Tetragonal TaNi2Ga from first principles

TaNi2Ga was derived from VNi2Ga (P4/mmm) by replacing V by Ta.

How was it computed?
Structure relaxed by r2SCAN in our DFT code. Relaxed separately: PBEsol (our DFT code).

Computing times, on virtual CPUs of a shared AMD EPYC server
Method | k-points | One run
r2SCAN (our DFT code) | 15×15×6 | 36 s on 1 CPU
PBEsol (our DFT code) | 15×15×6 | 26 s on 1 CPU
MS0 (VASP) | 15×15×6 | not given
r2SCAN+rVV10 (our DFT code) | 15×15×6 | 24 s on 1 CPU
HSE06 (our DFT code) | 12×12×5 | 33 s on 4 CPUs
HISS (our DFT code) | 12×12×5 | 34 s on 4 CPUs
PBEsol+DMFT (w2dynamics) | 22×22×10 | not given
One run is the wall time to compute the 4-atom cell from scratch, at fixed geometry with those k-points, plus any analysis of its bands, orbitals and charges, which differs between methods. DMFT's k-points and times are for primitive cells, which can have fewer atoms, and one run covers its bands and all the iterations of its loop.

The properties listed below are for a state with no moment on Ni. The plasma energy is the unscreened one, from the bands' slopes on the Fermi surface, which was sampled on a fine grid of its own, and not on the k-mesh. It is not the plasmon's energy, which is shifted by transitions between bands. Among metals that have been measured, Drude fits to optical data mostly come within 10% of such values for simple and noble metals. They are up to about 40% lower for transition metals and their compounds, and lower still for strongly correlated ones. The mean over directions is a root mean square. Spin-orbit coupling can matter with Ta: in tests on metals with 5d elements, it lowered the plasma energy by 5% typically and 17% at most. The resistivity is only the part that phonons cause in a perfect, ordered crystal, by the Boltzmann equation with harmonic phonons and no thermal expansion. In tests, half of 74 compounds measured 1.1 to 2 times r2SCAN's value, or 1.2 to 2.1 times PBEsol's, in part from their defects. A quarter measured more, carbides often several times as much, and a few about a third less than was computed. Spin-orbit coupling is left out, and can matter with Ta: in tests with Ta, W, Re, Ir and Pt, leaving it out put the resistivity 4 to 36% low. The mean over directions is the inverse of the mean conductivity, and is near a polycrystal's value.

Where are the atoms?
data_TaNi2Ga
_symmetry_space_group_name_H-M 'P4/mmm'
_symmetry_Int_Tables_number 123
_cell_length_a 2.799
_cell_length_b 2.799
_cell_length_c 6.597
_cell_angle_alpha 90
_cell_angle_beta 90
_cell_angle_gamma 90
loop_
_atom_site_label
_atom_site_fract_x
_atom_site_fract_y
_atom_site_fract_z
Ta1 0.5 0.5 0
Ni1 0 0 0.2781
Ga1 0.5 0.5 0.5

What does the calculation predict?
Property | r2SCAN | PBEsol
Formation energy (eV/atom) | −0.299 | −0.344
Volume per atom (Å³) | 12.92 | 12.80
Resistivity from phonons at 300 K (mean over directions), in μΩ cm | 13.7 | 12.8
Drude plasma energy (mean over directions), in eV | 6.21 | 6.23

It has no band gap in r2SCAN, and the states at the Fermi level are mainly Ni d and Ta d. It has none in HSE06 or HISS either. Dynamical mean-field theory (PBEsol+DMFT in w2dynamics; U = 8.5 eV and J = 0.93 eV on Ni d) describes the paramagnet at 600 K. Such results depend on U and J. The paramagnet is a Fermi liquid. It has a mass enhancement of 1.2 and no large unscreened d moment.

What is known of its stability?
At 0 K, r2SCAN finds no imaginary vibration in a supercell of 200 atoms.